Relaxed structures: Sr2Sc2O5

One point defect at a time was put into Sr2Sc2O5: O vacancy (4-fold site); O vacancy (3-fold site); O interstitial. The perfect cell has 36 atoms. Its lattice was held, and the atoms relaxed.

Sr2Sc2O5 (C2/m), relaxed in HSE06:
{"group": "C2/m", "cell": {"a": 11.531, "b": 4.125, "c": 6.098, "beta": 113.26}, "sites": [["O", "2a", 0, 0, 0], ["O", "4i", 0.1493, 0, 0.5531], ["O", "4i", 0.163, 0.5, 0.933], ["Sc", "4i", 0.1437, 0, 0.8677], ["Sr", "4i", 0.115, 0.5, 0.3127]]}

Sr2Sc2O5 (C2/m), relaxed in PBEsol:
{"group": "C2/m", "cell": {"a": 11.432, "b": 4.12, "c": 6.071, "beta": 114.32}, "sites": [["O", "2a", 0, 0, 0], ["O", "4i", 0.1482, 0, 0.5486], ["O", "4i", 0.1613, 0.5, 0.9303], ["Sc", "4i", 0.1425, 0, 0.8645], ["Sr", "4i", 0.1145, 0.5, 0.3101]]}

Sr2Sc2O5 (C2/m), relaxed in r2SCAN+D3(BJ)-ATM:
{"group": "C2/m", "cell": {"a": 11.417, "b": 4.149, "c": 6.095, "beta": 115.05}, "sites": [["O", "2a", 0, 0, 0], ["O", "4i", 0.1465, 0, 0.5466], ["O", "4i", 0.1602, 0.5, 0.9254], ["Sc", "4i", 0.1413, 0, 0.8621], ["Sr", "4i", 0.1139, 0.5, 0.3096]]}

A neutral O vacancy (4-fold site) in Sr2Sc2O5 (C2/m), 36-atom cell, relaxed in HSE06:
35
Lattice="-2.3856 -4.1255 5.6123 2.3856 -4.1255 -5.6123 9.1453 4.1255 5.5659" pbc="T T T"
Sc 1.932 -4.125 -0.719
Sc 7.772 -2.036 -0.709
O 2.043 -6.171 -0.429
O 2.043 -2.08 -0.429
O 0.005 -4.125 0.004
O 5.776 -2.062 -0.039
O 0.043 0 0.029
O 3.74 -4.125 0.27
O 3.727 0 0.297
Sc 3.793 -2.063 0.673
Sc 9.587 0 0.83
Sr 0.588 -6.141 1.688
Sr 0.588 -2.11 1.688
Sr 6.288 0 1.74
Sr 6.334 -4.125 1.767
O 2.965 -6.205 2.438
O 2.965 -2.046 2.438
O 8.544 0 2.48
O 0.402 -4.125 3.054
O 6.119 -2.077 3.109
O 6.119 2.077 3.109
Sr 2.814 -4.125 3.801
Sr 8.556 -2.047 3.809
Sr 2.957 0 3.848
Sr 8.556 2.047 3.809
Sc -0.422 -4.125 4.822
Sc 5.386 -2.089 4.903
O 5.452 -4.125 5.262
O 5.432 0 5.256
O 3.391 -2.064 5.573
O 7.143 -2.064 6.012
O 7.143 2.064 6.012
Sc 1.408 -2.063 6.285
Sc 7.166 0 6.364
O 6.327 0 8.114

A neutral O vacancy (4-fold site) in Sr2Sc2O5 (C2/m), 36-atom cell, relaxed in PBEsol:
35
Lattice="-2.4213 -4.1202 5.5668 2.4213 -4.1202 -5.5668 9.0093 4.1202 5.4048" pbc="T T T"
Sc 7.707 -2.036 -0.794
Sc 1.912 -4.12 -0.739
O 2.013 -6.163 -0.471
O 2.013 -2.078 -0.471
O 5.725 -2.057 -0.098
O 0.05 0 0.056
O 3.717 -4.12 0.237
O 3.698 0 0.262
Sc 3.757 -2.06 0.635
Sc 9.506 0 0.737
Sr 0.567 -6.137 1.649
Sr 0.567 -2.104 1.649
Sr 6.218 0 1.638
Sr 6.259 -4.12 1.67
O 2.915 -6.199 2.395
O 2.915 -2.041 2.395
O 8.469 0 2.393
O 0.364 -4.12 2.98
O 6.04 -2.069 2.986
O 6.04 2.069 2.986
Sr 2.751 -4.12 3.734
Sr 8.441 -2.039 3.693
Sr 8.441 2.039 3.693
Sr 2.884 0 3.772
Sc -0.478 -4.12 4.741
Sc 5.286 -2.084 4.773
O 5.338 -4.12 5.126
O 5.319 0 5.135
O 9.003 0 5.399
O 3.303 -2.063 5.468
O 7.032 -2.062 5.882
O 7.032 2.062 5.882
Sc 1.335 -2.06 6.202
Sc 7.046 0 6.24
O 6.193 0 7.988

A neutral O vacancy (4-fold site) in Sr2Sc2O5 (C2/m), 36-atom cell, relaxed in r2SCAN:
35
Lattice="-2.4231 -4.1494 5.5992 2.4231 -4.1494 -5.5992 9.0607 4.1494 5.4557" pbc="T T T"
Sc 7.744 -2.05 -0.779
Sc 1.927 -4.149 -0.743
O 2.028 -6.208 -0.473
O 2.028 -2.091 -0.473
O 5.753 -2.072 -0.088
O 0.047 0 0.042
O 3.735 -4.149 0.257
O 3.715 0 0.282
Sc 3.775 -2.075 0.644
Sc 9.549 0 0.758
Sr 0.566 -6.181 1.662
Sr 6.282 -4.149 1.695
Sr 0.566 -2.118 1.662
Sr 6.238 0 1.665
O 2.935 -6.241 2.408
O 2.935 -2.058 2.408
O 8.502 0 2.411
O 0.366 -4.149 3.01
O 6.064 -2.084 3.025
O 6.064 2.084 3.025
Sr 8.493 -2.055 3.726
Sr 8.493 2.055 3.726
Sr 2.781 -4.149 3.762
Sr 2.913 0 3.8
Sc -0.468 -4.149 4.778
Sc 5.321 -2.1 4.82
O 5.377 -4.149 5.16
O 5.358 0 5.167
O 9.055 0 5.447
O 3.33 -2.078 5.511
O 7.072 -2.076 5.943
O 7.072 2.076 5.943
Sc 1.352 -2.075 6.243
Sc 7.09 0 6.287
O 6.238 0 8.039

A neutral O vacancy (4-fold site) in Sr2Sc2O5 (C2/m), 36-atom cell, relaxed in r2SCAN+D3(BJ)-ATM:
35
Lattice="-2.46 -4.1486 5.576 2.46 -4.1486 -5.576 8.9541 4.1486 5.3272" pbc="T T T"
Sc 7.695 -2.052 -0.858
Sc 1.914 -4.149 -0.778
O 2.011 -6.208 -0.513
O 2.011 -2.089 -0.513
O 5.717 -2.072 -0.141
O 0.048 0 0.054
O 3.71 -4.149 0.239
O 3.689 0 0.255
Sc 3.751 -2.073 0.615
Sc 9.494 0 0.678
Sr 0.553 -6.189 1.639
Sr 6.231 -4.149 1.617
Sr 0.553 -2.108 1.639
Sr 6.187 0 1.584
O 8.449 0 2.33
O 2.906 -6.239 2.375
O 2.906 -2.058 2.375
O 5.993 -2.081 2.927
O 5.993 2.081 2.927
O 0.32 -4.149 2.954
Sr 8.401 -2.051 3.629
Sr 8.401 2.051 3.629
Sr 2.726 -4.149 3.711
Sr 2.843 0 3.743
Sc -0.527 -4.149 4.717
Sc 5.235 -2.096 4.718
O 5.287 -4.149 5.047
O 5.276 0 5.067
O 8.944 0 5.311
O 3.256 -2.076 5.435
O 6.976 -2.076 5.85
O 6.976 2.076 5.85
Sc 1.291 -2.075 6.191
Sc 7.006 0 6.196
O 6.146 0 7.946

A neutral O vacancy (3-fold site) in Sr2Sc2O5 (C2/m), 36-atom cell, relaxed in HSE06:
35
Lattice="-2.3856 -4.1255 5.6123 2.3856 -4.1255 -5.6123 9.1453 4.1255 5.5659" pbc="T T T"
O 2.793 -4.125 -2.535
Sc 1.967 -4.125 -0.781
Sc 7.736 -2.06 -0.748
O 2.041 -6.207 -0.418
O 2.041 -2.044 -0.418
O 5.742 -2.02 -0.011
O 3.713 -4.125 0.315
Sc 3.788 -2.076 0.704
Sc 9.556 0 0.724
Sr 0.596 -6.2 1.734
Sr 0.596 -2.051 1.734
Sr 6.344 -4.125 1.762
Sr 6.359 0 1.761
O 3.006 -6.179 2.47
O 3.006 -2.072 2.47
O 8.757 0 2.498
O 0.438 -4.125 3.069
O 6.179 -2.068 3.107
O 6.179 2.068 3.107
Sr 2.828 -4.125 3.801
Sr 8.556 -2.056 3.838
Sr 2.809 0 3.792
Sr 8.556 2.056 3.838
Sc -0.479 -4.125 4.784
Sc 5.35 -2.065 4.864
O 5.422 -4.125 5.225
O 5.396 0 5.242
O 9.115 -4.125 5.565
O 3.357 -2.105 5.601
O 9.14 0 5.564
O 7.095 -2.059 5.976
O 7.095 2.059 5.976
Sc 1.403 -2.049 6.316
Sc 7.173 0 6.34
O 6.369 0 8.111

A neutral O vacancy (3-fold site) in Sr2Sc2O5 (C2/m), 36-atom cell, relaxed in PBEsol:
35
Lattice="-2.4213 -4.1202 5.5668 2.4213 -4.1202 -5.5668 9.0093 4.1202 5.4048" pbc="T T T"
O 2.8 -4.12 -2.545
Sc 1.95 -4.12 -0.802
Sc 7.667 -2.059 -0.842
O 2.012 -6.204 -0.447
O 2.012 -2.037 -0.447
O 11.398 0 -0.156
O 5.688 -2.01 -0.066
O 3.683 -4.12 0.302
Sc 9.467 0 0.627
Sc 3.753 -2.071 0.674
Sr 0.577 -6.199 1.696
Sr 6.272 -4.12 1.666
Sr 0.577 -2.041 1.696
Sr 6.288 0 1.658
O 2.966 -6.187 2.439
O 2.966 -2.053 2.439
O 8.66 0 2.399
O 0.418 -4.12 3.001
O 6.101 -2.064 2.98
O 6.101 2.064 2.98
Sr 2.767 -4.12 3.734
Sr 8.443 -2.047 3.72
Sr 2.744 0 3.749
Sr 8.443 2.047 3.72
Sc -0.542 -4.12 4.695
Sc 5.246 -2.061 4.725
O 5.305 -4.12 5.08
O 5.275 0 5.11
O 8.999 0 5.403
O 3.266 -2.11 5.5
O 6.979 -2.055 5.839
O 6.979 2.055 5.839
Sc 1.332 -2.049 6.24
Sc 7.052 0 6.205
O 6.248 0 7.978

A neutral O vacancy (3-fold site) in Sr2Sc2O5 (C2/m), 36-atom cell, relaxed in r2SCAN:
35
Lattice="-2.4231 -4.1494 5.5992 2.4231 -4.1494 -5.5992 9.0607 4.1494 5.4557" pbc="T T T"
O 2.805 -4.149 -2.552
Sc 1.957 -4.149 -0.804
Sc 7.705 -2.073 -0.825
O 2.02 -6.244 -0.457
O 2.02 -2.055 -0.457
O 5.716 -2.029 -0.056
O 11.45 0 -0.138
O 3.697 -4.149 0.313
Sc 9.514 0 0.647
Sc 3.767 -2.084 0.677
Sr 0.573 -6.241 1.712
Sr 6.293 -4.149 1.691
Sr 0.573 -2.058 1.712
Sr 6.316 0 1.688
O 8.71 0 2.425
O 2.987 -6.229 2.45
O 2.987 -2.07 2.45
O 0.42 -4.149 3.026
O 6.13 -2.078 3.021
O 6.13 2.078 3.021
Sr 2.797 -4.149 3.757
Sr 8.498 -2.065 3.755
Sr 2.771 0 3.774
Sr 8.498 2.065 3.755
Sc -0.529 -4.149 4.731
Sc 5.282 -2.077 4.774
O 5.344 -4.149 5.119
O 5.315 0 5.144
O 3.293 -2.121 5.543
O 9.05 0 5.454
O 7.02 -2.07 5.902
O 7.02 2.07 5.902
Sc 1.344 -2.065 6.276
Sc 7.094 0 6.255
O 6.292 0 8.032

A neutral O vacancy (3-fold site) in Sr2Sc2O5 (C2/m), 36-atom cell, relaxed in r2SCAN+D3(BJ)-ATM:
35
Lattice="-2.46 -4.1486 5.576 2.46 -4.1486 -5.576 8.9541 4.1486 5.3272" pbc="T T T"
O 2.802 -4.149 -2.574
Sc 7.655 -2.074 -0.907
Sc 1.941 -4.149 -0.833
O 2.005 -6.243 -0.492
O 2.005 -2.054 -0.492
O 11.379 0 -0.241
O 5.682 -2.029 -0.108
O 3.673 -4.149 0.297
Sc 9.459 0 0.57
Sc 3.744 -2.08 0.651
Sr 6.243 -4.149 1.612
Sr 6.263 0 1.604
Sr 0.559 -6.242 1.684
Sr 0.559 -2.055 1.684
O 8.646 0 2.343
O 2.96 -6.231 2.423
O 2.96 -2.066 2.423
O 6.056 -2.077 2.922
O 6.056 2.077 2.922
O 0.377 -4.149 2.974
Sr 2.739 -4.149 3.707
Sr 8.405 -2.061 3.656
Sr 2.716 0 3.732
Sr 8.405 2.061 3.656
Sc -0.588 -4.149 4.67
Sc 5.195 -2.075 4.669
O 5.259 -4.149 5.008
O 5.231 0 5.041
O 8.943 0 5.325
O 3.222 -2.119 5.468
O 6.926 -2.069 5.808
O 6.926 2.069 5.808
Sc 1.284 -2.068 6.227
Sc 7.006 0 6.16
O 6.203 0 7.937

A neutral O interstitial in Sr2Sc2O5 (C2/m), 36-atom cell, relaxed in HSE06:
37
Lattice="-2.3856 -4.1255 5.6123 2.3856 -4.1255 -5.6123 9.1453 4.1255 5.5659" pbc="T T T"
O 2.767 -4.114 -2.478
Sc 7.702 -2.063 -0.897
Sc 1.945 -4.124 -0.719
O 1.998 -6.188 -0.381
O 2.014 -2.063 -0.328
O 5.699 -2.063 -0.045
O 11.496 0.003 -0.04
O 3.684 -4.142 0.412
O 3.684 0.017 0.412
Sc 9.502 -0.026 0.632
Sc 3.779 -2.063 0.761
Sr 0.389 -6.188 1.697
Sr 6.339 -4.162 1.745
Sr 6.339 0.036 1.745
Sr 0.543 -2.063 1.795
O 8.775 -0.01 2.425
O 2.638 -6.188 2.513
O 2.972 -2.063 2.539
O 4.076 -6.188 2.764
O 6.17 -2.063 3.034
O 0.381 -4.137 3.135
O 6.446 2.063 3.104
Sr 8.562 -2.063 3.757
Sr 8.645 2.063 3.819
Sr 2.776 -4.11 3.891
Sr 2.776 -0.015 3.891
Sc 5.328 -2.063 4.778
Sc -0.44 -4.127 4.893
O 5.35 -4.123 5.139
O 5.35 -0.003 5.139
O 3.311 -2.063 5.56
O 9.111 -0.003 5.572
O 7.068 -2.063 5.886
O 7.048 2.063 5.916
Sc 7.117 0.026 6.244
Sc 1.4 -2.063 6.306
O 6.39 0.01 8.037

A neutral O interstitial in Sr2Sc2O5 (C2/m), 36-atom cell, relaxed in PBEsol:
37
Lattice="-2.4213 -4.1202 5.5668 2.4213 -4.1202 -5.5668 9.0093 4.1202 5.4048" pbc="T T T"
O 2.771 -4.102 -2.514
Sc 7.64 -2.06 -0.931
Sc 1.926 -4.115 -0.766
O 1.963 -6.18 -0.452
O 1.986 -2.06 -0.366
O 11.396 0.001 -0.156
O 5.652 -2.06 -0.117
O 3.66 -4.133 0.361
O 3.66 0.013 0.361
Sc 9.421 -0.019 0.565
Sc 3.743 -2.06 0.72
Sr 0.379 -6.18 1.642
Sr 6.252 -4.17 1.658
Sr 6.252 0.05 1.658
Sr 0.524 -2.06 1.751
O 8.663 0.004 2.349
O 2.588 -6.18 2.432
O 2.928 -2.06 2.496
O 4.069 -6.18 2.691
O 6.068 -2.06 2.912
O 6.341 2.06 3.014
O 0.349 -4.139 3.053
Sr 8.442 -2.06 3.637
Sr 8.527 2.06 3.724
Sr 2.717 -4.122 3.808
Sr 2.717 0.002 3.808
Sc 5.225 -2.06 4.658
Sc -0.495 -4.125 4.801
O 5.242 -4.115 5.036
O 5.242 -0.005 5.036
O 8.974 -0.001 5.411
O 3.23 -2.06 5.469
O 6.963 -2.06 5.76
O 6.948 2.06 5.828
Sc 6.999 0.019 6.132
Sc 1.32 -2.06 6.196
O 6.242 -0.004 7.916

A neutral O interstitial in Sr2Sc2O5 (C2/m), 36-atom cell, relaxed in r2SCAN:
37
Lattice="-2.4231 -4.1494 5.5992 2.4231 -4.1494 -5.5992 9.0607 4.1494 5.4557" pbc="T T T"
O 2.777 -4.13 -2.509
Sc 7.678 -2.075 -0.934
Sc 1.937 -4.145 -0.754
O 1.979 -6.224 -0.451
O 1.999 -2.075 -0.363
O 5.677 -2.075 -0.104
O 11.448 0.002 -0.137
O 3.673 -4.164 0.39
O 3.673 0.015 0.39
Sc 9.461 -0.02 0.569
Sc 3.763 -2.075 0.735
Sr 0.363 -6.224 1.665
Sr 6.28 -4.201 1.682
Sr 6.28 0.052 1.682
Sr 0.517 -2.075 1.774
O 8.719 0.004 2.363
O 2.6 -6.224 2.453
O 2.952 -2.075 2.518
O 4.076 -6.224 2.713
O 6.105 -2.075 2.943
O 6.389 2.075 3.049
O 0.354 -4.169 3.091
Sr 8.499 -2.075 3.664
Sr 2.742 -4.152 3.838
Sr 2.742 0.002 3.838
Sr 8.59 2.075 3.752
Sc 5.256 -2.075 4.691
Sc -0.486 -4.154 4.846
O 5.276 -4.145 5.055
O 5.276 -0.004 5.055
O 3.252 -2.075 5.514
O 9.025 -0.002 5.463
O 6.997 -2.075 5.807
O 6.982 2.075 5.879
Sc 1.336 -2.075 6.241
Sc 7.038 0.02 6.168
O 6.296 -0.004 7.962

A neutral O interstitial in Sr2Sc2O5 (C2/m), 36-atom cell, relaxed in r2SCAN+D3(BJ)-ATM:
37
Lattice="-2.46 -4.1486 5.576 2.46 -4.1486 -5.576 8.9541 4.1486 5.3272" pbc="T T T"
O 2.778 -4.123 -2.536
Sc 7.639 -2.074 -0.984
Sc 1.921 -4.139 -0.79
O 1.961 -6.223 -0.515
O 1.989 -2.074 -0.391
O 5.642 -2.074 -0.168
O 11.378 0.001 -0.241
O 3.65 -4.162 0.361
O 3.65 0.013 0.361
Sc 9.406 -0.014 0.5
Sc 3.749 -2.074 0.714
Sr 0.343 -6.223 1.632
Sr 6.224 -4.216 1.61
Sr 6.224 0.068 1.61
Sr 0.503 -2.074 1.753
O 8.653 0.016 2.288
O 2.557 -6.223 2.388
O 2.935 -2.074 2.498
O 4.031 -6.223 2.653
O 6.021 -2.074 2.834
O 0.318 -4.174 3.04
O 6.318 2.074 2.983
Sr 8.407 -2.074 3.553
Sr 8.506 2.074 3.666
Sr 2.688 -4.165 3.78
Sr 2.688 0.016 3.78
Sc 5.163 -2.074 4.579
Sc -0.539 -4.158 4.786
O 5.194 -4.142 4.958
O 5.194 -0.007 4.958
O 8.918 -0.001 5.335
O 3.183 -2.074 5.452
O 6.902 -2.074 5.702
O 6.893 2.074 5.818
Sc 6.946 0.014 6.076
Sc 1.268 -2.074 6.164
O 6.193 -0.016 7.864
